Relaxed structures: SrPt2CuSi2

In SrPt2CuSi2, one Si atom in 8 was replaced by Ge, As or Pb. All runs used one cell of 24 atoms, in which the atoms and the lattice relaxed.

SrPt2CuSi2 (P-3m1), relaxed in r2SCAN:
{"group": "P-3m1", "cell": {"a": 4.159, "c": 7.281}, "sites": [["Cu", "1b", 0, 0, 0.5], ["Pt", "2d", "1/3", "2/3", 0.3253], ["Si", "2d", "1/3", "2/3", 0.6778], ["Sr", "1a", 0, 0, 0]]}

SrPt2CuSi2 (started in P-3m1), relaxed in HSE06:
{"group": "C2/m", "cell": {"a": 7.211, "b": 4.163, "c": 7.287, "beta": 90.01}, "sites": [["Cu", "2c", 0, 0, 0.5], ["Pt", "4i", 0.1666, 0.5, 0.3263], ["Si", "4i", 0.1667, 0.5, 0.6777], ["Sr", "2a", 0, 0, 0]]}

SrPt2CuSi2 (started in P-3m1), relaxed in HISS:
{"group": "C2/m", "cell": {"a": 7.186, "b": 4.149, "c": 7.287, "beta": 90.01}, "sites": [["Cu", "2c", 0, 0, 0.5], ["Pt", "4i", 0.1667, 0.5, 0.3271], ["Si", "4i", 0.1667, 0.5, 0.6772], ["Sr", "2a", 0, 0, 0]]}

Ge substituting for Si in SrPt2CuSi2 (P-3m1), 1 in 8, relaxed in r2SCAN:
24
Lattice="-4.172 0.0004 -7.2798 4.172 0.0004 -7.2798 4.172 -7.2251 0.0004" pbc="T T T"
Cu 2.074 -3.605 -10.932
Cu 0 -0.013 -10.933
Pt 2.04 -6.049 -9.684
Si 0 -4.806 -9.642
Pt 0 -2.408 -9.645
Si -2.077 -1.21 -9.629
Si 2.077 -1.21 -9.629
Ge 4.172 -4.816 -9.43
Sr -2.063 -3.607 -7.26
Sr 2.063 -3.607 -7.26
Sr 0 -0.018 -7.262
Si 2.08 -6.017 -4.927
Si 6.264 -6.017 -4.927
Pt 0 -4.817 -4.895
Pt 4.172 -4.812 -4.935
Si 0 -2.414 -4.912
Si 4.172 -2.407 -4.941
Pt -2.091 -1.205 -4.932
Pt 2.091 -1.205 -4.932
Cu 2.098 -3.605 -3.652
Cu 0 0 -3.701
Pt 2.132 -6.049 -2.404
Pt 0 -2.354 -2.399
Sr 4.172 -7.218 -0.007

Ge substituting for Si in SrPt2CuSi2 (P-3m1), 1 in 8, relaxed in PBEsol (doubtful: it relaxed to a cell whose proportions differ from the given one's by over 8%):
24
Lattice="-4.1631 0.0017 -7.169 4.1631 0.0017 -7.169 4.1631 -7.2081 0.0018" pbc="T T T"
Cu 2.068 -3.594 -10.762
Cu 0 -0.012 -10.763
Pt 2.036 -6.032 -9.524
Si 0 -4.793 -9.496
Pt 0 -2.401 -9.483
Si -2.072 -1.206 -9.478
Si 2.072 -1.206 -9.478
Ge 4.163 -4.803 -9.265
Sr 0 -0.02 -7.153
Sr -2.055 -3.596 -7.149
Sr 2.055 -3.596 -7.149
Si 2.075 -6.001 -4.865
Si 6.251 -6.001 -4.865
Pt 4.163 -4.8 -4.878
Si 4.163 -2.401 -4.872
Pt -2.087 -1.2 -4.869
Pt 2.087 -1.2 -4.869
Pt 0 -4.805 -4.813
Si 0 -2.407 -4.849
Cu 4.163 -7.206 -3.644
Cu 2.095 -3.596 -3.593
Pt 2.127 -6.034 -2.355
Pt 0 -2.349 -2.349
Sr 4.163 -7.2 -0.009

Ge substituting for Si in SrPt2CuSi2 (P-3m1), 1 in 8, relaxed in HSE06:
24
Lattice="-4.1773 0.0004 -7.2846 4.1773 0.0004 -7.2846 4.1773 -7.2336 0.0004" pbc="T T T"
Cu 2.082 -3.613 -10.935
Cu 0 -0.006 -10.935
Pt 2.039 -6.057 -9.692
Pt 0 -2.411 -9.661
Si 0 -4.812 -9.648
Si -2.079 -1.211 -9.635
Si 2.079 -1.211 -9.635
Ge 4.177 -4.822 -9.465
Sr 0 -7.227 -7.289
Sr -2.067 -3.611 -7.266
Sr 2.067 -3.611 -7.266
Sr 0 -0.017 -7.267
Si 2.082 -6.023 -4.929
Si 6.272 -6.023 -4.929
Pt 0 -4.823 -4.901
Pt 4.177 -4.817 -4.93
Si 0 -2.417 -4.917
Si 4.177 -2.41 -4.944
Pt -2.094 -1.207 -4.923
Pt 2.094 -1.207 -4.923
Cu 2.095 -3.614 -3.651
Cu 0 0.001 -3.703
Pt 2.138 -6.058 -2.408
Pt 0 -2.354 -2.405

Ge substituting for Si in SrPt2CuSi2 (P-3m1), 1 in 8, relaxed in HISS:
24
Lattice="-4.1625 0 -7.2841 4.1625 0 -7.2841 4.1625 -7.2086 0.0001" pbc="T T T"
Cu 2.074 -3.601 -10.934
Cu 0 -0.008 -10.934
Pt 2.033 -6.036 -9.698
Si 0 -4.796 -9.65
Pt 0 -2.402 -9.664
Si -2.072 -1.207 -9.639
Si 2.072 -1.207 -9.639
Ge 4.163 -4.805 -9.472
Sr 0 -7.202 -7.288
Sr -2.061 -3.6 -7.266
Sr 2.061 -3.6 -7.266
Sr 0 -0.016 -7.267
Si 2.075 -6.003 -4.925
Si 6.25 -6.003 -4.925
Pt 0 -4.807 -4.894
Pt 4.163 -4.801 -4.923
Si 0 -2.409 -4.914
Si 4.163 -2.402 -4.939
Pt -2.087 -1.203 -4.918
Pt 2.087 -1.203 -4.918
Cu 0 0.001 -3.703
Cu 2.088 -3.601 -3.65
Pt 2.129 -6.036 -2.414
Pt 0 -2.347 -2.411

As substituting for Si in SrPt2CuSi2 (P-3m1), 1 in 8, relaxed in r2SCAN:
24
Lattice="-4.1681 -0.0013 -7.2842 4.1681 -0.0013 -7.2842 4.1681 -7.2249 -0.0013" pbc="T T T"
Cu 2.049 -3.591 -10.955
Cu 0 -0.045 -10.961
Pt 2.061 -6.037 -9.735
Si 0 -4.816 -9.648
Pt 0 -2.408 -9.623
Si -2.085 -1.206 -9.64
Si 2.085 -1.206 -9.64
As 4.168 -4.814 -9.253
Sr -2.05 -3.608 -7.251
Sr 2.05 -3.608 -7.251
Sr 0 -0.03 -7.276
Si 2.083 -6.024 -4.961
Si 6.253 -6.024 -4.961
Pt 0 -4.82 -4.881
Pt 4.168 -4.818 -4.937
Si 0 -2.409 -4.938
Si 4.168 -2.411 -4.919
Pt -2.088 -1.205 -4.947
Pt 2.088 -1.205 -4.947
Cu 2.119 -3.589 -3.67
Cu 0 -0.004 -3.68
Pt 2.107 -6.036 -2.451
Pt 0 -2.378 -2.437
Sr 4.168 -7.214 -0.023

As substituting for Si in SrPt2CuSi2 (P-3m1), 1 in 8, relaxed in PBEsol (doubtful: it relaxed to a cell whose proportions differ from the given one's by over 8%):
24
Lattice="-4.1588 -0.004 -7.1625 4.1588 -0.004 -7.1625 4.1588 -7.2139 -0.0039" pbc="T T T"
Pt 4.159 -4.82 -11.88
Cu 2.031 -3.584 -10.762
Cu 0 -0.063 -10.764
Pt 2.054 -6.033 -9.558
Si 0 -4.81 -9.497
Si -2.077 -1.208 -9.48
Si 2.077 -1.208 -9.48
Pt 0 -2.409 -9.438
As 4.159 -4.807 -9.11
Sr 0 -0.036 -7.158
Sr -2.039 -3.604 -7.132
Sr 2.039 -3.604 -7.132
Si 2.077 -6.016 -4.903
Si 6.241 -6.016 -4.903
Pt 4.159 -4.812 -4.888
Si 0 -2.41 -4.879
Pt -2.084 -1.204 -4.882
Pt 2.084 -1.204 -4.882
Si 4.159 -2.41 -4.848
Cu 2.127 -3.58 -3.6
Cu 0 -0.002 -3.628
Pt 2.104 -6.029 -2.396
Pt 0 -2.37 -2.383
Sr 4.159 -7.203 -0.034

As substituting for Si in SrPt2CuSi2 (P-3m1), 1 in 8, relaxed in HSE06:
24
Lattice="-4.179 -0.0016 -7.2659 4.179 -0.0016 -7.2659 4.179 -7.2437 -0.0016" pbc="T T T"
Pt 4.179 -4.834 -12.072
Cu 2.054 -3.601 -10.911
Cu 0 -0.045 -10.915
Pt 2.053 -6.06 -9.71
Si 0 -4.825 -9.621
Pt 0 -2.415 -9.595
Si -2.087 -1.212 -9.619
Si 2.087 -1.212 -9.619
As 4.179 -4.826 -9.327
Sr 0 -0.02 -7.267
Sr -2.064 -3.621 -7.239
Sr 2.064 -3.621 -7.239
Si 2.088 -6.039 -4.953
Si 6.27 -6.039 -4.953
Pt 4.179 -4.83 -4.92
Si 0 -2.415 -4.935
Si 4.179 -2.417 -4.9
Pt -2.093 -1.208 -4.926
Pt 2.093 -1.208 -4.926
Cu 0 -0.003 -3.677
Cu 2.125 -3.599 -3.646
Pt 2.126 -6.059 -2.444
Pt 0 -2.37 -2.432
Sr 4.179 -7.235 -0.021

As substituting for Si in SrPt2CuSi2 (P-3m1), 1 in 8, relaxed in HISS:
24
Lattice="-4.165 -0.0024 -7.2633 4.165 -0.0024 -7.2633 4.165 -7.2213 -0.0024" pbc="T T T"
Pt 4.165 -4.82 -12.052
Cu 2.043 -3.588 -10.907
Cu 0 -0.052 -10.911
Pt 2.048 -6.041 -9.716
Si 0 -4.811 -9.621
Pt 0 -2.409 -9.589
Si -2.08 -1.209 -9.622
Si 2.08 -1.209 -9.622
As 4.165 -4.812 -9.331
Sr 0 -0.018 -7.266
Sr -2.06 -3.611 -7.237
Sr 2.06 -3.611 -7.237
Si 2.081 -6.022 -4.95
Si 6.249 -6.022 -4.95
Pt 4.165 -4.816 -4.912
Si 0 -2.408 -4.932
Si 4.165 -2.41 -4.892
Pt -2.086 -1.205 -4.921
Pt 2.086 -1.205 -4.921
Cu 0 -0.004 -3.674
Cu 2.122 -3.586 -3.643
Pt 2.117 -6.039 -2.453
Pt 0 -2.365 -2.438
Sr 4.165 -7.213 -0.022

Pb substituting for Si in SrPt2CuSi2 (P-3m1), 1 in 8, relaxed in r2SCAN:
24
Lattice="-4.2104 -0.0054 -7.3262 4.2104 -0.0054 -7.3262 4.2104 -7.2975 -0.0055" pbc="T T T"
Cu 2.075 -3.64 -11.019
Cu 0 -0.041 -11.019
Pt 1.935 -6.19 -9.853
Si 0 -4.821 -9.725
Pt 0 -2.438 -9.676
Si -2.06 -1.247 -9.67
Si 2.06 -1.247 -9.67
Pb 4.21 -4.875 -9.27
Sr 0 -7.294 -7.33
Sr -2.018 -3.605 -7.233
Sr 2.018 -3.605 -7.233
Sr 0 -0.11 -7.242
Si 2.088 -6.075 -4.988
Si 6.333 -6.075 -4.988
Pt 0 -4.875 -4.963
Pt 4.21 -4.855 -5
Pt -2.124 -1.223 -4.965
Pt 2.124 -1.223 -4.965
Si 0 -2.461 -4.908
Si 4.21 -2.439 -4.938
Cu 0 -0.006 -3.889
Cu 2.135 -3.634 -3.693
Pt 2.275 -6.184 -2.527
Pt 0 -2.231 -2.473

Pb substituting for Si in SrPt2CuSi2 (P-3m1), 1 in 8, relaxed in PBEsol (doubtful: it relaxed to a cell whose proportions differ from the given one's by over 8%):
24
Lattice="-4.2001 -0.0038 -7.211 4.2001 -0.0038 -7.211 4.2001 -7.2774 -0.0038" pbc="T T T"
Cu 2.071 -3.63 -10.841
Cu 0 -0.036 -10.836
Pt 1.94 -6.167 -9.679
Si 0 -4.81 -9.596
Pt 0 -2.433 -9.517
Si -2.055 -1.242 -9.52
Si 2.055 -1.242 -9.52
Pb 4.2 -4.858 -9.079
Sr 0 -7.27 -7.22
Sr -1.997 -3.589 -7.12
Sr 1.997 -3.589 -7.12
Sr 0 -0.122 -7.131
Pt 4.2 -4.842 -4.953
Si 2.084 -6.055 -4.925
Si 6.316 -6.055 -4.925
Pt 0 -4.862 -4.868
Si 4.2 -2.431 -4.88
Pt -2.118 -1.215 -4.895
Pt 2.118 -1.215 -4.895
Si 0 -2.452 -4.837
Cu 4.2 -7.278 -3.822
Cu 2.129 -3.626 -3.63
Pt 2.26 -6.164 -2.468
Pt 0 -2.229 -2.411

Pb substituting for Si in SrPt2CuSi2 (P-3m1), 1 in 8, relaxed in HSE06:
24
Lattice="-4.2165 -0.0049 -7.3291 4.2165 -0.0049 -7.3291 4.2165 -7.3072 -0.0049" pbc="T T T"
Cu 2.086 -3.65 -11.015
Cu 0 -0.029 -11.012
Pt 1.932 -6.201 -9.86
Si 0 -4.824 -9.735
Pt 0 -2.441 -9.684
Si -2.062 -1.249 -9.679
Si 2.062 -1.249 -9.679
Pb 4.216 -4.881 -9.305
Sr 0 -7.305 -7.326
Sr -2.026 -3.61 -7.236
Sr 2.026 -3.61 -7.236
Sr 0 -0.106 -7.247
Si 2.089 -6.081 -4.988
Si 6.344 -6.081 -4.988
Pt 0 -4.881 -4.969
Pt 4.216 -4.861 -4.991
Si 0 -2.466 -4.916
Si 4.216 -2.442 -4.936
Pt -2.129 -1.224 -4.95
Pt 2.129 -1.224 -4.95
Cu 0 -0.005 -3.894
Cu 2.13 -3.645 -3.686
Pt 2.285 -6.196 -2.531
Pt 0 -2.228 -2.483

Pb substituting for Si in SrPt2CuSi2 (P-3m1), 1 in 8, relaxed in HISS:
24
Lattice="-4.2013 -0.0061 -7.3303 4.2013 -0.0061 -7.3303 4.2013 -7.283 -0.0061" pbc="T T T"
Sr 4.201 -7.288 -14.656
Cu 2.078 -3.639 -11.015
Cu 0 -0.032 -11.012
Pt 1.922 -6.182 -9.872
Si 0 -4.806 -9.736
Pt 0 -2.433 -9.683
Si -2.053 -1.247 -9.686
Si 2.053 -1.247 -9.686
Pb 4.201 -4.866 -9.324
Sr -2.026 -3.601 -7.237
Sr 2.026 -3.601 -7.237
Sr 0 -0.101 -7.248
Si 2.08 -6.062 -4.986
Si 6.322 -6.062 -4.986
Pt 0 -4.865 -4.968
Pt 4.201 -4.847 -4.979
Si 0 -2.46 -4.917
Si 4.201 -2.436 -4.928
Pt -2.121 -1.222 -4.945
Pt 2.121 -1.222 -4.945
Cu 0 -0.007 -3.901
Cu 2.123 -3.632 -3.685
Pt 2.279 -6.176 -2.541
Pt 0 -2.219 -2.492
